Relaxed structures: Pb2HgO2Cl2

In Pb2HgO2Cl2, a fraction x of the Pb atoms was replaced by Sn. Every composition used one cell of 7 atoms with 2 of these sites, and the atoms and the lattice relaxed.

Pb2HgO2Cl2 (C2/m), relaxed in r2SCAN (VASP):
{"group": "C2/m", "cell": {"a": 11.9, "b": 3.928, "c": 7.974, "beta": 123.22}, "sites": [["Cl", "4i", 0.0608, 0.5, 0.3323], ["Hg", "2a", 0, 0, 0], ["O", "4i", 0.1924, 0, 0.0634], ["Pb", "4i", 0.1796, 0, 0.7575]]}

Pb2HgO2Cl2 (C2/m), relaxed in PBEsol (VASP):
{"group": "C2/m", "cell": {"a": 11.858, "b": 3.884, "c": 7.886, "beta": 123.71}, "sites": [["Cl", "4i", 0.0603, 0.5, 0.3345], ["Hg", "2a", 0, 0, 0], ["O", "4i", 0.1929, 0, 0.0651], ["Pb", "4i", 0.1762, 0, 0.7527]]}

Pb2HgO2Cl2 (C2/m), relaxed in MS1 (VASP):
{"group": "C2/m", "cell": {"a": 11.972, "b": 3.945, "c": 8.28, "beta": 124.33}, "sites": [["Cl", "4i", 0.0557, 0.5, 0.3369], ["Hg", "2a", 0, 0, 0], ["O", "4i", 0.1898, 0, 0.0589], ["Pb", "4i", 0.1745, 0, 0.7617]]}

SnPbHgO2Cl2 (Cm), relaxed in PBEsol (VASP):
{"group": "Cm", "cell": {"a": 11.904, "b": 3.829, "c": 7.992, "beta": 125.45}, "sites": [["Cl", "2a", 0.053, 0.5, 0.3163], ["Cl", "2a", 0.4344, 0, 0.6614], ["Hg", "2a", 0.4973, 0.5, 0.9911], ["O", "2a", 0.1939, 0, 0.0595], ["O", "2a", 0.3035, 0.5, 0.933], ["Pb", "2a", 0.3382, 0.5, 0.2622], ["Sn", "2a", 0.1797, 0, 0.7764]]}

SnPbHgO2Cl2 (Cm), relaxed in MS1 (VASP):
{"group": "Cm", "cell": {"a": 11.963, "b": 3.893, "c": 8.398, "beta": 125.69}, "sites": [["Cl", "2a", 0.0494, 0.5, 0.3186], ["Cl", "2a", 0.4415, 0, 0.6579], ["Hg", "2a", 0.4953, 0.5, 0.9891], ["O", "2a", 0.1887, 0, 0.0516], ["O", "2a", 0.3064, 0.5, 0.9419], ["Pb", "2a", 0.339, 0.5, 0.2538], ["Sn", "2a", 0.1796, 0, 0.7869]]}

Sn2HgO2Cl2 (C2/m), unstable to distortion according to a learned potential, relaxed in r2SCAN (VASP):
{"group": "C2/m", "cell": {"a": 12.05, "b": 3.788, "c": 8.387, "beta": 125.29}, "sites": [["Cl", "4i", 0.0465, 0.5, 0.3007], ["Hg", "2a", 0, 0, 0], ["O", "4i", 0.1952, 0, 0.0535], ["Sn", "4i", 0.1741, 0, 0.778]]}

Sn2HgO2Cl2 (C2/m), unstable to distortion according to a learned potential, relaxed in PBEsol (VASP):
{"group": "C2/m", "cell": {"a": 11.974, "b": 3.767, "c": 8.191, "beta": 126.67}, "sites": [["Cl", "4i", 0.0529, 0.5, 0.3124], ["Hg", "2a", 0, 0, 0], ["O", "4i", 0.1969, 0, 0.0588], ["Sn", "4i", 0.1675, 0, 0.767]]}

Sn2HgO2Cl2 (C2/m), unstable to distortion according to a learned potential, relaxed in MS1 (VASP):
{"group": "C2/m", "cell": {"a": 11.966, "b": 3.83, "c": 8.826, "beta": 126.4}, "sites": [["Cl", "4i", 0.0441, 0.5, 0.3116], ["Hg", "2a", 0, 0, 0], ["O", "4i", 0.1898, 0, 0.0448], ["Sn", "4i", 0.1676, 0, 0.7809]]}
